Crystal record: MgAl2HfO6 (R32)

MgAl2HfO6 was built from SrAl2HfO6 (R32; itself made from LaAlO3 by substitution) by replacing Sr by Mg.

PBE: plane-wave DFT (GPAW), gave the structure
PBE0@PBE: hybrid DFT (GPAW), at the PBE geometry
MACE-MPA-0: machine-learned potential, relaxed for itself
r2SCAN+rVV10: meta-GGA DFT (VASP), at the PBE geometry

Computing times, on virtual CPUs of a shared server
Method | k-points | One run
PBE (GPAW) | 6×6×6 | 2.9 min on 2 CPUs
r2SCAN+rVV10 (VASP) | 6×6×6 | not given
PBE0@PBE (GPAW) | 3×3×3 | 81 s on 2 CPUs
MACE-MPA-0 | n/a | under 1 s on 1 CPU
One run is the wall time to compute the 10-atom cell from scratch, at fixed geometry with those k-points, plus any analysis of its bands, orbitals and charges, which differs between methods.

A machine-learned potential finds that this structure, once disturbed, distorts and gains at least 54 meV per atom.

data_MgAl2HfO6
_symmetry_space_group_name_H-M 'R32'
_symmetry_Int_Tables_number 155
_cell_length_a 5.158
_cell_length_b 5.158
_cell_length_c 12.631
_cell_angle_alpha 90
_cell_angle_beta 90
_cell_angle_gamma 120
loop_
_atom_site_label
_atom_site_fract_x
_atom_site_fract_y
_atom_site_fract_z
O1 0 0.39 0
O2 0 0.6092 0.5
Al1 0 0 0.2478
Mg1 0 0 0.5
Hf1 0 0 0

Hf has 3 O at 2.01 Å; Mg has 3 O at 2.02 Å; Al has 6 O at 1.89 to 1.93 Å.

Band gap (eV): PBE gives 3.70, PBE0@PBE gives 6.20, r2SCAN+rVV10 gives 4.26
Formation energy (eV/atom): PBE gives −2.901, MACE-MPA-0 gives −3.113
Volume per atom (Å³): PBE gives 9.70, MACE-MPA-0 gives 9.63
Harmonic-mean electron mass (m_e): PBE gives 0.490
Harmonic-mean hole mass (m_e): PBE gives 0.80

In PBE the gap is direct; the valence edge is mainly O p.

At 0 K, MACE-MPA-0 finds it unstable, with imaginary vibration at the zone centre (down to 192i cm⁻¹).